Relaxed structures: W3ReS2Se6

In W3ReS2Se6, one W atom in 6 (site 2 of 3) was replaced by V, Mo or Ta. All runs used one cell of 24 atoms, in which the atoms and the lattice relaxed.

W3ReS2Se6 (Pm), relaxed in r2SCAN+D3(BJ):
{"group": "Pm", "cell": {"a": 5.658, "b": 3.24, "c": 12.939, "beta": 90.02}, "sites": [["Re", "1b", 0.6393, 0.5, 0.2528], ["S", "1a", 0.1658, 0, 0.6254], ["S", "1b", 0.6662, 0.5, 0.6251], ["Se", "1a", 0.1659, 0, 0.8734], ["Se", "1a", 0.8356, 0, 0.1302], ["Se", "1a", 0.8357, 0, 0.3754], ["Se", "1b", 0.3322, 0.5, 0.1162], ["Se", "1b", 0.3325, 0.5, 0.3895], ["Se", "1b", 0.6666, 0.5, 0.8736], ["W", "1a", 0.1935, 0, 0.2528], ["W", "1a", 0.833, 0, 0.7427], ["W", "1b", 0.3336, 0.5, 0.7428]]}

W3ReS2Se6 (Pm), relaxed in rVV10:
{"group": "Pm", "cell": {"a": 5.747, "b": 3.289, "c": 13.07, "beta": 90.01}, "sites": [["Re", "1a", 0.6379, 0, 0.253], ["S", "1a", 0.666, 0, 0.6241], ["S", "1b", 0.1655, 0.5, 0.6244], ["Se", "1a", 0.3322, 0, 0.1142], ["Se", "1a", 0.3325, 0, 0.3919], ["Se", "1a", 0.6664, 0, 0.8745], ["Se", "1b", 0.1655, 0.5, 0.8742], ["Se", "1b", 0.8363, 0.5, 0.3768], ["Se", "1b", 0.8363, 0.5, 0.1293], ["W", "1a", 0.3334, 0, 0.7423], ["W", "1b", 0.1953, 0.5, 0.2531], ["W", "1b", 0.8327, 0.5, 0.7422]]}

W3ReS2Se6 (Pm), relaxed in HSE06+D3(BJ):
{"group": "Pm", "cell": {"a": 5.553, "b": 3.181, "c": 12.431, "beta": 90.07}, "sites": [["Re", "1a", 0.6405, 0, 0.2524], ["S", "1a", 0.6661, 0, 0.6201], ["S", "1b", 0.1654, 0.5, 0.6205], ["Se", "1a", 0.3325, 0, 0.1104], ["Se", "1a", 0.3334, 0, 0.3945], ["Se", "1a", 0.6672, 0, 0.8796], ["Se", "1b", 0.1659, 0.5, 0.8792], ["Se", "1b", 0.835, 0.5, 0.1239], ["Se", "1b", 0.8355, 0.5, 0.3809], ["W", "1a", 0.3339, 0, 0.743], ["W", "1b", 0.1917, 0.5, 0.2525], ["W", "1b", 0.8329, 0.5, 0.7429]]}

V substituting for W (site 2 of 3) in W3ReS2Se6 (Pm), 1 in 6, relaxed in r2SCAN+D3(BJ):
24
Lattice="0 -6.5381 0 5.6459 -3.269 0.001 0.0023 3.269 12.5818" pbc="T T T"
Se 3.765 -6.538 1.489
Se 3.763 -3.269 1.494
Se 0.947 -4.903 1.582
Se 0.947 -1.635 1.582
W 4.631 -8.171 3.2
Re 1.959 -6.538 3.199
W 4.631 -4.905 3.2
Re 1.955 -3.269 3.201
Se 0.946 -4.906 4.822
Se 0.946 -1.632 4.822
Se 3.763 -6.538 4.911
Se 3.765 -3.269 4.911
S 4.689 -4.932 7.848
S 1.881 -3.269 7.818
S 4.689 -1.606 7.848
S 1.916 0 7.848
W 3.764 -3.269 9.321
W 0.943 -1.633 9.32
V 3.764 0 9.33
W 0.943 1.633 9.32
Se 4.69 -4.93 10.977
Se 1.88 -3.269 10.997
Se 4.69 -1.608 10.977
Se 1.912 0 10.977

V substituting for W (site 2 of 3) in W3ReS2Se6 (Pm), 1 in 6, relaxed in rVV10:
24
Lattice="0 -6.638 0 5.7381 -3.319 0.001 0.0022 3.319 12.7332" pbc="T T T"
Se 3.83 -6.638 1.485
Se 3.828 -3.319 1.49
Se 0.959 -4.978 1.586
Se 0.959 -1.66 1.586
W 4.7 -8.296 3.239
Re 1.997 -6.638 3.238
W 4.7 -4.98 3.239
Re 1.994 -3.319 3.24
Se 0.959 -4.98 4.895
Se 0.959 -1.658 4.895
Se 3.828 -6.638 4.992
Se 3.83 -3.319 4.993
S 4.765 -5.008 7.936
S 1.912 -3.319 7.904
S 4.765 -1.63 7.936
S 1.947 0 7.935
W 3.826 -3.319 9.429
W 0.957 -1.657 9.427
V 3.824 0 9.438
W 0.957 1.657 9.427
Se 4.767 -5.005 11.12
Se 1.91 -3.319 11.139
Se 4.767 -1.633 11.12
Se 1.942 0 11.121

V substituting for W (site 2 of 3) in W3ReS2Se6 (Pm), 1 in 6, relaxed in HSE06+D3(BJ):
24
Lattice="0 -6.3905 0 5.5282 -3.1952 0.0015 0.0034 3.1952 12.1407" pbc="T T T"
Se 3.683 -6.39 1.359
Se 0.926 -4.792 1.437
Se 3.68 -3.195 1.367
Se 0.926 -1.599 1.437
W 4.544 -7.986 3.078
Re 1.907 -6.39 3.075
W 4.544 -4.795 3.078
Re 1.902 -3.195 3.079
Se 0.926 -4.796 4.721
Se 0.926 -1.595 4.721
Se 3.68 -6.39 4.796
Se 3.682 -3.195 4.796
S 4.591 -4.829 7.523
S 1.845 -3.195 7.488
S 4.591 -1.562 7.523
S 1.888 0 7.523
W 3.685 -3.195 9.005
W 0.928 -1.6 9.004
V 3.688 0 9.016
W 0.928 1.6 9.004
Se 4.594 -4.824 10.663
Se 1.844 -3.195 10.688
Se 4.594 -1.567 10.663
Se 1.88 0 10.662

Ta substituting for W (site 2 of 3) in W3ReS2Se6 (Pm), 1 in 6, relaxed in r2SCAN+D3(BJ):
24
Lattice="0 -6.5866 0 5.6757 -3.2933 0.0013 0.003 3.2933 12.5966" pbc="T T T"
Se 3.779 -6.587 1.509
Se 3.78 -3.293 1.505
Se 0.953 -4.94 1.593
Se 0.953 -1.647 1.593
W 4.659 -8.235 3.201
Re 1.955 -6.587 3.202
W 4.659 -4.938 3.201
Re 1.96 -3.293 3.198
Se 0.953 -4.938 4.812
Se 0.953 -1.648 4.812
Se 3.779 -6.587 4.896
Se 3.779 -3.293 4.899
S 4.747 -4.915 7.82
S 1.893 -3.293 7.845
S 4.747 -1.671 7.82
S 1.868 0 7.818
W 3.787 -3.293 9.341
W 0.951 -1.646 9.34
Ta 3.788 0 9.331
W 0.951 1.646 9.34
Se 4.742 -4.923 11.03
Se 1.892 -3.293 11.01
Se 4.742 -1.663 11.03
Se 1.875 0 11.03

Ta substituting for W (site 2 of 3) in W3ReS2Se6 (Pm), 1 in 6, relaxed in rVV10:
24
Lattice="0 -6.6806 0 5.7668 -3.3403 0.0015 0.0035 3.3403 12.7457" pbc="T T T"
Se 3.843 -6.681 1.504
Se 3.844 -3.34 1.501
Se 0.964 -5.011 1.596
Se 0.964 -1.67 1.596
W 4.727 -8.352 3.24
Re 1.995 -6.681 3.241
W 4.727 -5.009 3.24
Re 1.997 -3.34 3.237
Se 0.964 -5.009 4.887
Se 0.964 -1.671 4.887
Se 3.842 -6.681 4.979
Se 3.842 -3.34 4.98
S 4.824 -4.987 7.904
S 1.925 -3.34 7.929
S 4.824 -1.694 7.904
S 1.899 0 7.902
W 3.849 -3.34 9.447
W 0.966 -1.668 9.446
Ta 3.848 0 9.436
W 0.966 1.668 9.446
Se 4.819 -4.995 11.171
Se 1.924 -3.34 11.152
Se 4.819 -1.686 11.171
Se 1.907 0 11.172

Ta substituting for W (site 2 of 3) in W3ReS2Se6 (Pm), 1 in 6, relaxed in HSE06+D3(BJ):
24
Lattice="0 -6.4422 0 5.5644 -3.2211 0.0008 0.0018 3.2211 12.1671" pbc="T T T"
Se 3.699 -6.442 1.383
Se 3.703 -3.221 1.375
Se 0.933 -4.832 1.457
Se 0.933 -1.61 1.457
W 4.571 -8.056 3.082
Re 1.909 -6.442 3.084
W 4.571 -4.828 3.082
Re 1.918 -3.221 3.077
Se 0.934 -4.828 4.709
Se 0.934 -1.614 4.709
Se 3.699 -6.442 4.784
Se 3.7 -3.221 4.789
S 4.657 -4.807 7.496
S 1.857 -3.221 7.526
S 4.657 -1.636 7.496
S 1.83 0 7.496
W 3.711 -3.221 9.033
W 0.934 -1.611 9.032
Ta 3.713 0 9.022
W 0.934 1.611 9.032
Se 4.652 -4.814 10.729
Se 1.856 -3.221 10.707
Se 4.652 -1.628 10.729
Se 1.838 0 10.729
